Crystal record: HfNiSi2 (P4/nmm)

HfNiSi2 was modelled from TiNiSi2 (P4/nmm) by replacing Ti by Hf.

Structure relaxed by r2SCAN in our DFT code. Relaxed separately: the hybrid HSE06 (our DFT code) and PBEsol (our DFT code).

Computing times, on virtual CPUs of a shared AMD EPYC server
Method | k-points | One run
r2SCAN (our DFT code) | 10×10×5 | 60 s on 1 CPU
PBEsol (our DFT code) | 10×10×5 | 36 s on 1 CPU
r2SCAN+SOC (our DFT code) | 10×10×5 | 1.9 min on 2 CPUs
r2SCAN-L (VASP) | 10×10×5 | not given
HSE06 (our DFT code) | 8×8×4 | 52 s on 4 CPUs
One run is the wall time to compute the 8-atom cell from scratch, at fixed geometry with those k-points, plus any analysis of its bands, orbitals and charges, which differs between methods.

The properties listed below are for a state with no moment on Ni. The resistivity is only the part that phonons cause in a perfect, ordered crystal, by the Boltzmann equation with harmonic phonons and no thermal expansion. In tests, half of 74 compounds measured 1.1 to 2 times r2SCAN's value, or 1.2 to 2.1 times PBEsol's, in part from their defects. A quarter measured more, carbides often several times as much, and a few about a third less than was computed. Spin-orbit coupling is left out, and can matter with Hf: in tests with Ta, W, Re, Ir and Pt, leaving it out put the resistivity 4 to 36% low. The mean over directions is the inverse of the mean conductivity, and is near a polycrystal's value. HSE06 tends to make a metal's bands too wide and its moments too large, so a GGA is often nearer to measurement.

{"space_group": "P4/nmm (No. 129, origin choice 1)", "abc_angstrom": [3.672, 3.672, 8.76], "angles": [90, 90, 90], "sites": [["Si", "2b", 0, 0, 0.5], ["Si", "2c", 0, 0.5, 0.1554], ["Hf", "2c", 0.5, 0, 0.2604], ["Ni", "2a", 0, 0, 0]]}

At 0 K, r2SCAN finds no imaginary vibration in a supercell of 256 atoms.

Property | Method and value
Formation energy (eV/atom) | r2SCAN gives −0.622, HSE06 gives −0.630, PBEsol gives −0.705
Volume per atom (Å³) | r2SCAN gives 14.76, HSE06 gives 14.78, PBEsol gives 14.50
Resistivity from phonons at 300 K (mean over directions), in μΩ cm | r2SCAN gives 22.5, PBEsol gives 20.9
Bulk modulus (GPa) | HSE06 gives 146, PBEsol gives 150

It has no band gap in r2SCAN, and the states at the Fermi level are mainly Ni d and Hf d. It has none in HSE06 either.